Relaxed structures: Ta2Al

Films of Ta2Al with (101) faces were cut to different thicknesses. Each has the bulk's composition, and bare surfaces. The in-plane lattice was held at the bulk's, and all atoms relaxed.

Ta2Al (I4/mcm), relaxed in r2SCAN:
{"group": "I4/mcm", "cell": {"a": 6.334, "c": 5.11}, "sites": [["Al", "4a", 0, 0, 0.25], ["Ta", "8h", 0.1567, 0.3433, 0.5]]}

Ta2Al (I4/mcm), relaxed in PBEsol:
{"group": "I4/mcm", "cell": {"a": 6.298, "c": 5.093}, "sites": [["Al", "4a", 0, 0, 0.25], ["Ta", "8h", 0.1562, 0.3438, 0.5]]}

Ta2Al (I4/mcm), relaxed in r2SCAN+SOC:
{"group": "I4/mcm", "cell": {"a": 6.334, "c": 5.106}, "sites": [["Al", "4a", 0, 0, 0.25], ["Ta", "8h", 0.1566, 0.3434, 0.5]]}

The (101) surface of Ta2Al (I4/mcm), 5.9 Å film, relaxed in r2SCAN:
9
Lattice="5.1559 0.0018 0 -1.2687 4.9974 0 0 0 17.7034" pbc="T T F"
Al -0.443 4.511 6.601
Ta 2.157 3.311 6.688
Ta 4.486 1.815 7.448
Ta 1.941 1.261 8.659
Al 0.703 3.601 8.852
Ta 3.285 4.227 9.045
Ta 4.464 1.833 10.255
Ta 0.063 4.939 11.015
Al 1.866 2.715 11.103

The (101) surface of Ta2Al (I4/mcm), 5.9 Å film, relaxed in PBEsol:
9
Lattice="5.1302 0 0 -1.2641 4.972 0 0 0 17.7034" pbc="T T F"
Al -0.429 4.494 6.593
Ta 2.152 3.281 6.703
Ta 4.461 1.793 7.458
Ta 1.93 1.257 8.666
Al 0.699 3.583 8.852
Ta 3.271 4.204 9.037
Ta 4.431 1.816 10.245
Ta 0.048 4.917 11.001
Al 1.859 2.715 11.111

The (101) surface of Ta2Al (I4/mcm), 5.9 Å film, relaxed in r2SCAN+SOC:
9
Lattice="5.155 0.0031 0 -1.2672 4.9969 0 0 0 17.7034" pbc="T T F"
Al -0.447 4.511 6.605
Ta 2.155 3.324 6.688
Ta 4.483 1.816 7.445
Ta 1.943 1.259 8.653
Al 0.701 3.598 8.852
Ta 3.283 4.228 9.05
Ta 4.465 1.831 10.258
Ta 0.077 4.94 11.015
Al 1.869 2.711 11.098

The (101) surface of Ta2Al (I4/mcm), 9.9 Å film, relaxed in r2SCAN:
15
Lattice="5.1559 0.0018 0 -1.2687 4.9974 0 0 0 21.6637" pbc="T T F"
Al -0.455 4.453 6.581
Ta 2.181 3.372 6.714
Ta 4.479 1.724 7.442
Ta 1.936 1.241 8.481
Al 0.633 3.585 8.857
Ta 3.227 4.272 9.053
Ta 4.546 1.768 10.411
Al 1.963 2.601 10.832
Ta 0.519 4.899 11.252
Ta 3.271 4.238 12.611
Al 3.244 1.555 12.807
Ta 0.652 2.24 13.183
Ta 0.493 4.823 14.222
Ta 2.657 3.002 14.95
Al 4.354 0.714 15.083

The (101) surface of Ta2Al (I4/mcm), 9.9 Å film, relaxed in PBEsol:
15
Lattice="5.1302 0 0 -1.2641 4.972 0 0 0 21.6637" pbc="T T F"
Al -0.444 4.432 6.576
Ta 2.173 3.333 6.733
Ta 4.453 1.701 7.458
Ta 1.92 1.234 8.5
Al 0.623 3.566 8.863
Ta 3.208 4.266 9.044
Ta 4.535 1.748 10.419
Al 1.968 2.607 10.832
Ta 0.503 4.883 11.245
Ta 3.27 4.218 12.62
Al 3.228 1.54 12.801
Ta 0.649 2.222 13.163
Ta 0.478 4.792 14.206
Ta 2.621 2.984 14.931
Al 4.331 0.719 15.088

The (101) surface of Ta2Al (I4/mcm), 9.9 Å film, relaxed in r2SCAN+SOC:
15
Lattice="5.155 0.0031 0 -1.2672 4.9969 0 0 0 21.6637" pbc="T T F"
Al -0.458 4.456 6.586
Ta 2.177 3.379 6.713
Ta 4.477 1.729 7.436
Ta 1.94 1.238 8.484
Al 0.635 3.581 8.857
Ta 3.228 4.273 9.061
Ta 4.543 1.772 10.415
Al 1.961 2.598 10.832
Ta 0.524 4.897 11.249
Ta 3.272 4.239 12.603
Al 3.24 1.555 12.807
Ta 0.648 2.243 13.18
Ta 0.499 4.822 14.228
Ta 2.664 3 14.95
Al 4.357 0.711 15.078

The (101) surface of Ta2Al (I4/mcm), 13.9 Å film, relaxed in r2SCAN:
21
Lattice="5.1559 0.0018 0 -1.2687 4.9974 0 0 0 25.624" pbc="T T F"
Al -0.462 4.449 6.585
Ta 2.179 3.386 6.71
Ta 4.472 1.717 7.427
Ta 1.944 1.223 8.459
Al 0.632 3.565 8.845
Ta 3.229 4.244 9.083
Ta 4.533 1.765 10.43
Al 1.948 2.548 10.813
Ta 0.568 4.852 11.229
Ta 3.274 4.254 12.459
Al 3.203 1.575 12.812
Ta 0.626 2.302 13.165
Ta 0.604 4.824 14.395
Al 4.455 0.599 14.811
Ta 3.06 2.91 15.194
Ta 0.627 2.256 16.541
Al -0.659 4.569 16.779
Ta 3.173 0.268 17.165
Ta 3.029 2.84 18.197
Ta 0.055 1.027 18.914
Al 0.467 3.727 19.039

The (101) surface of Ta2Al (I4/mcm), 13.9 Å film, relaxed in PBEsol:
21
Lattice="5.1302 0 0 -1.2641 4.972 0 0 0 25.624" pbc="T T F"
Al -0.463 4.432 6.59
Ta 2.159 3.354 6.739
Ta 4.438 1.703 7.453
Ta 1.918 1.22 8.485
Al 0.613 3.553 8.863
Ta 3.201 4.238 9.086
Ta 4.513 1.747 10.438
Al 1.943 2.548 10.819
Ta 0.556 4.837 11.241
Ta 3.259 4.238 12.465
Al 3.192 1.572 12.812
Ta 0.628 2.295 13.159
Ta 0.611 4.794 14.383
Al 4.445 0.602 14.805
Ta 3.035 2.896 15.186
Ta 0.643 2.238 16.538
Al -0.648 4.533 16.761
Ta 3.164 0.251 17.139
Ta 3.011 2.812 18.171
Ta 0.043 1.011 18.885
Al 0.47 3.707 19.034

The (101) surface of Ta2Al (I4/mcm), 13.9 Å film, relaxed in r2SCAN+SOC:
21
Lattice="5.155 0.0031 0 -1.2672 4.9969 0 0 0 25.624" pbc="T T F"
Al -0.466 4.45 6.591
Ta 2.174 3.389 6.711
Ta 4.472 1.723 7.422
Ta 1.951 1.219 8.467
Al 0.633 3.56 8.848
Ta 3.231 4.246 9.088
Ta 4.531 1.767 10.435
Al 1.948 2.55 10.816
Ta 0.568 4.854 11.227
Ta 3.278 4.253 12.457
Al 3.201 1.573 12.812
Ta 0.624 2.305 13.167
Ta 0.607 4.823 14.397
Al 4.456 0.599 14.808
Ta 3.061 2.91 15.189
Ta 0.629 2.258 16.536
Al -0.663 4.568 16.776
Ta 3.166 0.275 17.157
Ta 3.033 2.842 18.202
Ta 0.059 1.022 18.913
Al 0.47 3.722 19.033

The (101) surface of Ta2Al (I4/mcm), 17.8 Å film, relaxed in r2SCAN:
27
Lattice="5.1559 0.0018 0 -1.2687 4.9974 0 0 0 29.5843" pbc="T T F"
Al -0.463 4.446 6.576
Ta 2.175 3.356 6.697
Ta 4.476 1.718 7.421
Ta 1.945 1.224 8.472
Al 0.633 3.564 8.834
Ta 3.228 4.24 9.065
Ta 4.532 1.766 10.413
Al 1.941 2.562 10.821
Ta 0.548 4.866 11.202
Ta 3.307 4.224 12.463
Al 3.21 1.542 12.79
Ta 0.63 2.278 13.198
Ta 0.596 4.821 14.422
Al 4.448 0.555 14.792
Ta 3.107 2.868 15.162
Ta 0.634 2.275 16.386
Al -0.715 4.594 16.794
Ta 3.13 0.352 17.121
Ta 3.163 2.833 18.382
Al 0.587 3.615 18.763
Ta 0.445 0.933 19.172
Ta 3.164 0.279 20.52
Al 1.88 2.594 20.751
Ta -0.711 3.29 21.112
Ta 0.412 0.867 22.163
Ta 1.298 4.038 22.887
Al 3.005 1.75 23.008

The (101) surface of Ta2Al (I4/mcm), 17.8 Å film, relaxed in PBEsol:
27
Lattice="5.1302 0 0 -1.2641 4.972 0 0 0 29.5843" pbc="T T F"
Al -0.463 4.427 6.588
Ta 2.157 3.332 6.735
Ta 4.44 1.697 7.456
Ta 1.92 1.221 8.5
Al 0.614 3.55 8.857
Ta 3.2 4.231 9.08
Ta 4.508 1.751 10.43
Al 1.931 2.559 10.835
Ta 0.534 4.847 11.219
Ta 3.291 4.208 12.474
Al 3.195 1.539 12.798
Ta 0.629 2.275 13.204
Ta 0.594 4.796 14.419
Al 4.429 0.555 14.792
Ta 3.09 2.855 15.166
Ta 0.638 2.268 16.381
Al -0.708 4.573 16.786
Ta 3.12 0.352 17.11
Ta 3.154 2.81 18.365
Al 0.593 3.599 18.749
Ta 0.438 0.926 19.154
Ta 3.165 0.269 20.505
Al 1.878 2.567 20.727
Ta -0.702 3.259 21.084
Ta 0.403 0.847 22.128
Ta 1.286 4.01 22.849
Al 2.993 1.74 22.996

The (101) surface of Ta2Al (I4/mcm), 17.8 Å film, relaxed in r2SCAN+SOC:
27
Lattice="5.155 0.0031 0 -1.2672 4.9969 0 0 0 29.5843" pbc="T T F"
Al -0.461 4.444 6.581
Ta 2.176 3.366 6.7
Ta 4.478 1.718 7.417
Ta 1.953 1.217 8.474
Al 0.636 3.557 8.836
Ta 3.232 4.241 9.072
Ta 4.534 1.765 10.418
Al 1.944 2.559 10.822
Ta 0.552 4.862 11.203
Ta 3.307 4.223 12.462
Al 3.209 1.541 12.793
Ta 0.63 2.28 13.195
Ta 0.599 4.819 14.423
Al 4.449 0.558 14.792
Ta 3.105 2.87 15.161
Ta 0.637 2.275 16.389
Al -0.715 4.592 16.792
Ta 3.128 0.351 17.123
Ta 3.159 2.836 18.381
Al 0.583 3.617 18.763
Ta 0.443 0.934 19.166
Ta 3.164 0.283 20.512
Al 1.872 2.596 20.748
Ta -0.719 3.295 21.11
Ta 0.411 0.868 22.168
Ta 1.308 4.041 22.885
Al 3.003 1.75 23.003
